Computed properties of ZrTa2W2Cr (C2/m)

This crystal was built from TiTa2W2Cr (C2/m; itself made from ZrVW by substitution) by replacing Ti by Zr.

Quantum ESPRESSO relaxed the cell in PBEsol, with GBRV 1.5 ultrasoft PBEsol pseudopotentials, cutoffs of 50 Ry for the orbitals and 400 Ry for the density, and Gaussian smearing of 0.1 eV. A copy was also relaxed with the machine-learned potential PET-OMat-S, r2SCAN (our DFT code) and PBE (our DFT code).

Computing times, on virtual CPUs of a shared Intel Xeon (Granite Rapids) server
Method | k-points | One run
PBEsol (Quantum ESPRESSO) | 8×8×8 | not given
PBE (our DFT code) | 8×8×8 | 92 s on 1 CPU
r2SCAN (our DFT code) | 8×8×8 | 2.2 min on 1 CPU
PET-OMat-S | n/a | 1.2 s on 1 CPU
One run is the wall time to compute the 6-atom cell from scratch, at fixed geometry with those k-points, plus any analysis of its bands, orbitals and charges, which differs between methods.

The density of states is a broadened average over interpolated bands, and can be 20% or more from the value at the Fermi level itself. The properties listed below are for a state with no moment on Cr.

The crystal is monoclinic (C2/m). Its primitive cell in extended XYZ format, in Å:
6
Lattice="4.3842 -2.6371 0.0491 4.3842 2.6371 0.0491 -2.7582 0 4.3474" pbc="T T T"
Zr 3.005 0 2.223
Cr 4.384 0 0.049
Ta 5.961 0 2.842
Ta 0.05 0 1.604
W 2.192 1.319 0.025
W 2.192 -1.319 0.025

Formation energy (eV/atom): PBEsol gives 0.154, PET-OMat-S gives 0.159, r2SCAN gives 0.205, PBE gives 0.144
Volume per atom (Å³): PBEsol gives 16.87, PET-OMat-S gives 17.47, r2SCAN gives 17.23, PBE gives 17.45
Bulk modulus (GPa): PET-OMat-S gives 208
Density of states at E_F (states/eV per atom): PBEsol gives 0.50, r2SCAN gives 0.45, PBE gives 0.50
Highest phonon at Γ (cm⁻¹): PET-OMat-S gives 365

It has no band gap in PBEsol, and the states at the Fermi level are mainly Ta d, Cr d and W d.

At 0 K, PBEsol in our DFT code finds no imaginary vibration at the zone centre. In PBEsol it is unstable against its elements.